Ta3V3N10 (Amm2)

Ta3V3N10 was modelled from Ta3N5 (Cmcm) by replacing 50% of the Ta by V in an ordered pattern.

Method
VASP relaxed the cell in r2SCAN, with PBE PAW potentials (N, V_sv, Ta_pv), a 520 eV cutoff, Gaussian smearing of 0.1 eV. That geometry also served for the hybrid HSE06 (VASP). A copy was also relaxed with PBEsol (VASP).

Computing times, on virtual CPUs of a shared AMD EPYC server
Method | k-points | One run
r2SCAN (VASP) | 9×9×3 | not given
r2SCAN (GPAW) | 9×9×3 | 24 min on 8 CPUs
PBEsol (VASP) | 9×9×3 | not given
revTPSS (VASP) | 9×9×3 | not given
rMS-RPBEl (VASP) | 9×9×3 | not given
HSE06 (VASP) | 5×5×2 | not given
One run is the wall time to compute the 16-atom cell from scratch, at fixed geometry with those k-points, plus any analysis of its bands, orbitals and charges, which differs between methods. Semilocal runs correct the energies, forces and stresses of HSE06 (VASP) for a coarse k-mesh, and a single run's time leaves them out.

A machine-learned potential finds that this structure, once disturbed, distorts and gains at least 6 meV per atom. The HSE06 k-mesh is coarse, which can put its gap about 0.05 eV off.

Structure
The crystal is orthorhombic (Amm2). Its primitive cell in extended XYZ format, in Å:
16
Lattice="1.9175 -4.9326 0 1.9175 4.9326 0 0 0 9.9639" pbc="T T T"
N 1.918 2.517 2.491
N 1.918 -2.626 7.473
N 1.918 -4.371 1.188
N 1.918 4.551 8.76
N 1.918 4.551 6.186
N 1.918 -4.371 3.794
N 1.918 -1.842 0.841
N 1.918 1.847 9.303
N 1.918 1.847 5.643
N 1.918 -1.842 4.141
V 1.918 -2.879 2.491
V 1.918 -3.707 5.516
V 1.918 -3.707 9.43
Ta 1.918 2.868 7.473
Ta 1.918 3.581 4.34
Ta 1.918 3.581 0.642

Stability
At 0 K, the machine-learned potential MACE-MPA-0 finds no imaginary vibration in a supercell of 64 atoms.

Properties
Band gap (eV): r2SCAN gives 0.71, HSE06 gives 1.35, PBEsol gives 0.40
Formation energy (eV/atom): r2SCAN gives −0.992, PBEsol gives −0.893
Volume per atom (Å³): r2SCAN gives 11.78, PBEsol gives 11.61
Harmonic-mean electron mass (m_e): PBEsol gives 0.483

In r2SCAN the gap is nearly direct; the valence edge is mainly N p; the conduction edge is mainly V d.